Crystal record: Sc2CSe (P3m1)

This crystal was derived from Ga2CSe (P3m1; itself made from GaN by substitution) by replacing Ga by Sc.

The geometry is from PBE (Quantum ESPRESSO, 80 Ry cutoff) under symmetry constraints. Values from the machine-learned potential PET-OMAD-S and LDA (VASP) follow a separate relaxation.

Computing times, on virtual CPUs of a shared server
Method | k-points | One run
PBE (Quantum ESPRESSO) | 10×10×5 | 3.5 min on 2 CPUs
LDA (VASP) | 10×10×5 | not given
revTPSS (VASP) | 10×10×5 | not given
PET-OMAD-S | n/a | under 1 s on 1 CPU
One run is the wall time to compute the 4-atom cell from scratch, at fixed geometry with those k-points, plus any analysis of its bands, orbitals and charges, which differs between methods.

The formation energy's elemental references include diamond-cubic C.

{"space_group": "P3m1 (No. 156)", "abc_angstrom": [3.822, 3.822, 6.77], "angles": [90, 90, 120], "sites": [["C", "1b", 0.3333, 0.6667, 0.8691], ["Sc", "1b", 0.3333, 0.6667, 0.5649], ["Sc", "1a", 0, 0, 0.9518], ["Se", "1a", 0, 0, 0.3642]]}

Property | Method and value
Band gap (eV) | PBE gives 1.16, LDA gives 1.01
Formation energy (eV/atom) | PBE gives −0.770, PET-OMAD-S gives −0.699, LDA gives −0.711
Volume per atom (Å³) | PBE gives 21.41, PET-OMAD-S gives 20.74, LDA gives 20.14
Bulk modulus (GPa) | PET-OMAD-S gives 71
Harmonic-mean electron mass (m_e) | LDA gives 1.006
Harmonic-mean hole mass (m_e) | LDA gives 1.05

In PBE the gap is direct; the valence edge is mainly C p and Sc d; the conduction edge is mainly Sc d. Local-orbital PBE in the program CP2K has no result, as it failed a test of convergence.

At 0 K, PET-OMAD-S finds no imaginary vibration in a supercell of 32 atoms.